Computed properties of HfNb3Mo2N6 (R3)

The starting structure is that of MoN (P6_3/mmc), with 1/2 of the Mo replaced by Nb and 1/6 of the Mo replaced by Hf in one ordered arrangement.

How was it computed?
r2SCAN: meta-GGA DFT (VASP), gave the structure
PBEsol: plane-wave DFT (VASP), relaxed for itself
PET-OMat-S: machine-learned potential, relaxed for itself

Computing times, on virtual CPUs of a shared Intel Xeon server
Method | k-points | One run
r2SCAN (VASP) | 7×7×7 | not given
r2SCAN (GPAW) | 7×7×7 | 22 min on 8 CPUs
PBEsol (VASP) | 7×7×7 | not given
r2SCAN+rVV10 (VASP) | 7×7×7 | not given
PET-OMat-S | n/a | under 1 s on 1 CPU
One run is the wall time to compute the 12-atom cell from scratch, at fixed geometry with those k-points, plus any analysis of its bands, orbitals and charges, which differs between methods.

The density of states is a broadened average over interpolated bands, and can be 20% or more from the value at the Fermi level itself.

Where are the atoms?
The crystal is trigonal (R3). Its primitive cell in extended XYZ format, in Å:
12
Lattice="2.53 4.382 0 -2.53 4.382 0 0 -2.9213 5.7918" pbc="T T T"
N -0.849 1.456 4.325
N 0.842 4.377 1.466
N 1.694 2.919 4.325
N 0.84 1.464 1.466
N -0.845 4.39 4.325
N -1.682 2.923 1.466
Nb 0 0 0.003
Nb 0 5.843 0.002
Nb 0 2.921 2.91
Mo 0 5.843 2.898
Mo 0 0 2.885
Hf 0 0 5.786

What does the calculation predict?
Method | Formation energy (eV/atom) | Volume per atom (Å³) | Bulk modulus (GPa) | Density of states within 0.4 eV of E_F (states/eV per atom)
r2SCAN | −1.035 | 10.70 | n/a | 0.32
PBEsol | −1.095 | 10.48 | n/a | 0.32
PET-OMat-S | −0.857 | 10.91 | 298 | n/a

It has no band gap in r2SCAN, and the states at the Fermi level are mainly Nb d and Mo d.

What is known of its stability?
At 0 K, PET-OMat-S finds it unstable, with imaginary vibration in a supercell of 48 atoms (down to 117i cm⁻¹).